Computed properties of Cr3CuZn4 (Im-3m)

Cr3CuZn4 was modelled from Mn3CuZn4 (Im-3m; itself made from MnZn by substitution) by replacing Mn by Cr.

PBE: plane-wave DFT (VASP), gave the structure
PET-OMat-S: machine-learned potential, relaxed for itself
LDA: plane-wave DFT (Quantum ESPRESSO), at the PBE geometry

Computing times, on virtual CPUs of a shared server
Method | k-points | One run
PBE (VASP) | 5×5×5 | not given
LDA (Quantum ESPRESSO) | 5×5×5 | 5 min on 8 CPUs
PET-OMat-S | n/a | under 1 s on 1 CPU
One run is the wall time to compute the 16-atom cell from scratch, at fixed geometry with those k-points, plus any analysis of its bands, orbitals and charges, which differs between methods.

The density of states is a broadened average over interpolated bands, and can be 20% or more from the value at the Fermi level itself. Bulk Cr3CuZn4 was computed with one antiparallel order, which can lower its symmetry. At its relaxed geometry under PBE, the parallel order ends about 170 meV per magnetic atom higher, and no other order was tried.

Cubic, Im-3m (No. 229), with a = 6.092 Å
Cr 6b (0, 0, 1/2)
Cu 2a (0, 0, 0)
Zn 8c (1/4, 1/4, 1/4)

Formation energy (eV/atom): PBE gives 0.176, PET-OMat-S gives 0.224
Volume per atom (Å³): PBE gives 14.13, PET-OMat-S gives 14.22
Bulk modulus (GPa): PET-OMat-S gives 93
Density of states within 0.4 eV of E_F (states/eV per atom): PBE gives 0.59, LDA gives 0.67

It has no band gap in PBE, and the states at the Fermi level are mainly Cr d. Local-orbital PBEsol in the program SIESTA disagrees on the volume per atom, giving 13.08 Å³.

At 0 K, PET-OMat-S finds a vibration that is very soft or unstable. In PBE it is unstable against its elements.